Tetragonal HoCo9Hg2 from first principles

The starting structure is that of TbNi9In2 (P4/mbm), with Tb replaced by Ho, Ni replaced by Co, and In replaced by Hg.

Method
VASP relaxed the atoms and the lattice in PBE, with PBE PAW potentials (Co, Ho_3, Hg), a 520 eV cutoff, Gaussian smearing of 0.1 eV and 3×3×6 k-points along the computed cell's own vectors. The spins are collinear and spin–orbit coupling is left out, so no moment has an orbital part. An atom's moment is the part within a sphere round it, so the atoms' moments needn't add up to the cell's. In a test, such moments on V to Ni lay typically 0.2 to 0.4 μB from measured ordered moments.

Computing times, on virtual CPUs of a shared Intel Xeon server
Method | k-points | Work | Runs | Total CPU time
PBE (VASP) | 3×3×6 | 1 cell of 24 atoms, relaxed | 2 | 63 min
A total includes any relaxation, mostly from another method's geometry, and further runs for band edges, spin states, other properties or references, whose cells and meshes can differ.

The 4f electrons of Ho are frozen in the core, as in Ho³⁺, so no computed moment includes theirs. By Hund's rules the free ion has 10 μB, from spin and orbit together, and a crystal's field can lower that. The PBE formation energy is against the pure elements, each relaxed by the same method, and has no fitted corrections. In a test on known compounds, such values lay typically 0.05 eV per atom from measured enthalpies, and over 0.18 in one case of ten.

Results
Property | Method and value
Net spin moment of the 24-atom cell, without the 4f electrons of Ho | PBE gives 26.84 μB
Formation energy | PBE gives 0.068 eV/atom
Volume | PBE gives 13.83 Å³ per atom

In PBE the state given has parallel spins, and no gap or one of under 0.1 eV. Its spins started with sizes of 2.5 μB on Co. The crystal was relaxed from a start with parallel spins. No other order was tried, so the true one is left open. The relaxation kept the symmetry of the atoms and their starting spins. Any distortions of under 0.02 Å were then averaged out.

As the formation energy is positive, the crystal is unstable against its elements in this method.

Structure
The crystal is tetragonal, P4/mbm (No. 127), with a = 8.199 Å, c = 4.938 Å. These and the sites are of the conventional cell, and the computed one has 24 atoms.

Element | Site | Position | Spin moment in PBE, without the 4f electrons of Ho (μB)
Co | 2c | 0, 1/2, 1/2 | 1.65
Co | 8j | 0.2039, 0.0709, 1/2 | 1.62
Co | 8k | 0.1749, 0.3251, 0.2492 | 1.49
Ho | 2a | 0, 0, 0 | −0.34
Hg | 4g | 0.3742, 0.1258, 0 | −0.04